Relaxed structures: NiCo2Ge2

In NiCo2Ge2, every Ge atom was replaced by Al, Si or Sn. Each began in the structure of NiCo2Ge2, and the atoms and the lattice relaxed within its symmetry.

NiCo2Si2 (P3m1), held on the lattice of NiCo2Ge2, relaxed in LDA (VASP):
{"group": "P3m1", "cell": {"a": 3.827, "c": 4.792}, "sites": [["Co", "1a", 0, 0, 0.2531], ["Co", "1b", "1/3", "2/3", 0.5104], ["Ni", "1a", 0, 0, 0.7595], ["Si", "1b", "1/3", "2/3", 0.0062], ["Si", "1c", "2/3", "1/3", 0.4708]]}
